Triclinic CdGa2S3Se from first principles

The starting structure is a calculated one from the Open Quantum Materials Database.

r2SCAN: meta-GGA DFT, gave the structure
HSE06: hybrid DFT, relaxed for itself
PBEsol: plane-wave DFT, relaxed for itself
SevenNet-l3i5: machine-learned potential, relaxed for itself

Computing times, on virtual CPUs of a shared Intel Xeon server
Method | k-points | One run
r2SCAN | 5×5×5 | 3.9 min on 2 CPUs
PBEsol | 5×5×5 | 2.3 min on 2 CPUs
r2SCAN+rVV10 | 5×5×5 | 2.6 min on 1 CPU
r2SCANh | 3×3×3 | 4.3 min on 1 CPU
HSE06 | 3×3×3 | 3.9 min on 1 CPU
SevenNet-l3i5 | n/a | under 1 s on 1 CPU
One run is the wall time to compute the 7-atom cell from scratch, at fixed geometry with those k-points, plus any analysis of its bands, orbitals and charges, which differs between methods. Semilocal runs correct the energies, forces and stresses of r2SCANh and HSE06 for a coarse k-mesh, and a single run's time leaves them out.

The formation energy's elemental references include the S8 molecule. The HSE06 k-mesh is coarse, which can put its gap about 0.05 eV off.

The crystal is triclinic, P1 (No. 1), with a = 5.620 Å, b = 5.691 Å, c = 6.483 Å, α = 115.0°, β = 115.0°, γ = 90.7°. Its sites are S (0.132, 0.604, 0.732), (0.390, 0.411, 0.266), (0.862, 0.858, 0.266); Ga (0.238, 0.744, 0.493), (0.491, 0.506, 0.999); Se (0.593, 0.137, 0.713); Cd (0.000, 0.001, 0.002). Cd has 3 S at 2.54 to 2.55 and 1 Se at 2.64 Å; Ga has 3 S at 2.28 to 2.29 and 1 Se at 2.41 Å.

At 0 K, r2SCAN finds no imaginary vibration at the zone centre.

Band gap (eV): r2SCAN gives 2.47, HSE06 gives 2.97, PBEsol gives 1.89
Formation energy (eV/atom): r2SCAN gives −0.836, HSE06 gives −0.803, PBEsol gives −0.681, SevenNet-l3i5 gives −0.674
Volume per atom (Å³): r2SCAN gives 23.66, HSE06 gives 23.92, PBEsol gives 22.95, SevenNet-l3i5 gives 24.51
Mean static permittivity: r2SCAN gives 9.0, PBEsol gives 9.8
Bulk modulus (GPa): HSE06 gives 40, SevenNet-l3i5 gives 34
Harmonic-mean electron mass (m_e): r2SCAN gives 0.216, HSE06 gives 0.214
Harmonic-mean hole mass (m_e): r2SCAN gives 0.56, HSE06 gives 0.56
Mean electronic permittivity: r2SCAN gives 5.65, PBEsol gives 6.52

In r2SCAN the gap is direct; the valence edge is mainly S p and Se p.